Relaxed structures: ZrO2

In ZrO2, one Zr atom in 8 was replaced by Nb or Hf. All runs used one cell of 24 atoms, in which the atoms and the lattice relaxed.

Nb substituting for Zr in ZrO2 (P21/c), 1 in 8, spin-polarized, relaxed in PBEsol (VASP):
24
Lattice="4.2197 0.0188 5.2001 -5.1014 5.1682 0.0352 -5.1353 -5.2018 0.0254" pbc="T T T"
O -2.348 1.32 0.122
O -7.396 1.291 0.151
O -5.646 -0.853 0.805
O -0.481 -0.881 0.811
Zr -8.993 0.196 1.142
Zr -3.889 0.206 1.116
Zr -1.687 -2.372 1.53
Zr -1.685 2.806 1.526
O -5.074 -3.448 1.812
O -5.061 1.701 1.855
O -3.248 -1.259 2.543
O -3.256 3.902 2.534
O -2.769 -3.933 2.734
O -2.685 1.233 2.745
O -0.96 -1.702 3.447
O -0.914 3.496 3.404
Zr -4.358 -2.833 3.724
Zr -4.3 2.321 3.744
Zr 2.983 -0.214 4.118
Nb -2.123 -0.257 4.156
O -0.469 0.886 4.404
O -5.548 0.872 4.462
O -3.701 -1.321 5.127
O 1.401 -1.334 5.119

Hf substituting for Zr in ZrO2 (P21/c), 1 in 8, relaxed in PBEsol (VASP):
24
Lattice="4.249 0 5.2113 -5.1221 5.2063 0.0044 -5.1256 -5.2099 0.0073" pbc="T T T"
O -7.425 1.329 0.107
O -2.323 1.339 0.108
O -5.634 -0.843 0.827
O -0.498 -0.849 0.83
Zr -9.006 0.218 1.1
Zr -3.89 0.219 1.099
Zr -1.676 -2.379 1.524
Zr -1.674 2.824 1.515
O -5.055 -3.446 1.776
O -5.056 1.759 1.784
O -3.243 -1.255 2.519
O -3.246 3.942 2.506
O -2.752 -3.949 2.716
O -2.743 1.249 2.724
O -0.942 -1.745 3.446
O -0.936 3.453 3.435
Zr -4.329 -2.835 3.707
Zr -4.324 2.378 3.706
Hf -2.117 -0.225 4.133
Zr 3.01 -0.225 4.122
O -5.499 0.846 4.39
O -0.386 0.842 4.378
O -3.676 -1.341 5.108
O 1.439 -1.348 5.116
